Relaxed structures: V2NiSi2

Films of V2NiSi2 with (001) faces were cut to different thicknesses. Each has the bulk's composition, and bare surfaces. Indices refer to the conventional cell of the ordered crystal (C2/m). The in-plane lattice was held at the bulk's, and all atoms relaxed.

V2NiSi2 (C2/m), relaxed in PBEsol:
{"group": "C2/m", "cell": {"a": 9.155, "b": 3.57, "c": 8.579, "beta": 117.57}, "sites": [["Ni", "4i", 0.2079, 0.5, 0.8462], ["Si", "4i", 0.0351, 0.5, 0.3856], ["Si", "4i", 0.1437, 0.5, 0.0696], ["V", "4i", 0.0149, 0, 0.1763], ["V", "4i", 0.1877, 0, 0.5993]]}

The (001) surface of V2NiSi2 (C2/m), 7.6 Å film, relaxed in r2SCAN:
10
Lattice="3.5436 0 0 -1.7718 4.6279 0 0 0 19.0941" pbc="T T F"
Si 1.772 2.554 6.417
V 0 0.641 6.677
V 0 3.465 8.022
Ni 1.772 1.482 8.422
Si 0 0.409 9.067
Si 1.772 2.993 10.027
Ni 0 1.92 10.672
V 0 4.565 11.072
V 1.772 2.761 12.417
Si 0 0.849 12.677

The (001) surface of V2NiSi2 (C2/m), 7.6 Å film, relaxed in PBEsol:
10
Lattice="3.5704 0 0 -1.7852 4.5778 0 0 0 19.0941" pbc="T T F"
Si 1.785 2.57 6.419
V 0 0.668 6.681
V 0 3.42 8.045
Ni 1.785 1.458 8.389
Si 0 0.423 9.07
Si 1.785 2.942 10.024
Ni 0 1.907 10.705
V 0 4.523 11.05
V 1.785 2.698 12.413
Si 0 0.796 12.675

The (001) surface of V2NiSi2 (C2/m), 15.2 Å film, relaxed in r2SCAN:
20
Lattice="3.5436 0 0 -1.7718 4.6279 0 0 0 26.7007" pbc="T T F"
Si 1.772 2.521 6.396
V 0 0.598 6.653
V 0 3.414 8.019
Ni 1.772 1.439 8.399
Si 0 0.364 9.044
Si 1.772 2.932 10.041
Ni 0 1.885 10.679
V 0 4.526 10.9
Si 0 0.625 12.481
V 1.772 2.746 12.576
V 1.772 0.043 14.125
Si 0 2.165 14.22
V 1.772 2.891 15.801
Ni 0 0.904 16.021
Si 0 4.485 16.66
Si 0 2.426 17.657
Ni 1.772 1.351 18.302
V 1.772 4.004 18.681
V 0 2.192 20.048
Si 1.772 0.268 20.305

The (001) surface of V2NiSi2 (C2/m), 15.2 Å film, relaxed in PBEsol:
20
Lattice="3.5704 0 0 -1.7852 4.5778 0 0 0 26.7007" pbc="T T F"
Si 1.785 2.573 6.422
V 0 0.67 6.674
V 0 3.395 8.063
Ni 1.785 1.451 8.391
Si 0 0.411 9.058
Si 1.785 2.919 10.063
Ni 0 1.91 10.722
V 0 4.524 10.894
Si 0 0.602 12.484
V 1.785 2.702 12.589
V 1.785 0.057 14.112
Si 0 2.157 14.217
V 1.785 2.813 15.807
Ni 0 0.85 15.979
Si 0 4.418 16.637
Si 0 2.348 17.643
Ni 1.785 1.308 18.31
V 1.785 3.942 18.638
V 0 2.089 20.027
Si 1.785 0.187 20.279

The (001) surface of V2NiSi2 (C2/m), 22.8 Å film, relaxed in r2SCAN:
30
Lattice="3.5436 0 0 -1.7718 4.6279 0 0 0 34.3074" pbc="T T F"
Si 1.772 2.489 6.377
V 0 0.561 6.635
V 0 3.381 8.002
Ni 1.772 1.405 8.38
Si 0 0.331 9.027
Si 1.772 2.898 10.023
Ni 0 1.852 10.664
V 0 4.495 10.88
Si 0 0.589 12.462
V 1.772 2.709 12.56
V 1.772 0.002 14.104
Si 0 2.127 14.204
V 1.772 2.846 15.788
Ni 0 0.866 16.003
Si 0 4.439 16.634
Si 0 2.365 17.674
Ni 1.772 1.311 18.305
V 1.772 3.959 18.519
Si 1.772 0.049 20.103
V 0 2.175 20.204
V 1.772 4.096 21.747
Si 1.772 1.588 21.845
V 0 2.31 23.427
Ni 1.772 0.324 23.644
Si 1.772 3.907 24.284
Si 1.772 1.846 25.281
Ni 0 0.772 25.927
V 0 3.424 26.305
V 1.772 1.616 27.673
Si 1.772 4.315 27.93

The (001) surface of V2NiSi2 (C2/m), 22.8 Å film, relaxed in PBEsol:
30
Lattice="3.5704 0 0 -1.7852 4.5778 0 0 0 34.3074" pbc="T T F"
Si 1.785 2.572 6.423
V 0 0.668 6.676
V 0 3.395 8.065
Ni 1.785 1.45 8.392
Si 0 0.412 9.059
Si 1.785 2.919 10.065
Ni 0 1.91 10.725
V 0 4.525 10.895
Si 0 0.6 12.484
V 1.785 2.698 12.593
V 1.785 0.052 14.11
Si 0 2.154 14.22
V 1.785 2.802 15.811
Ni 0 0.852 15.987
Si 0 4.403 16.624
Si 0 2.328 17.684
Ni 1.785 1.301 18.32
V 1.785 3.929 18.496
Si 0 4.577 20.088
V 0 2.101 20.198
V 1.785 4.032 21.714
Si 1.785 1.553 21.823
V 0 2.206 23.413
Ni 1.785 0.243 23.582
Si 1.785 3.812 24.242
Si 1.785 1.742 25.248
Ni 0 0.703 25.915
V 0 3.336 26.243
V 1.785 1.485 27.632
Si 1.785 4.159 27.884
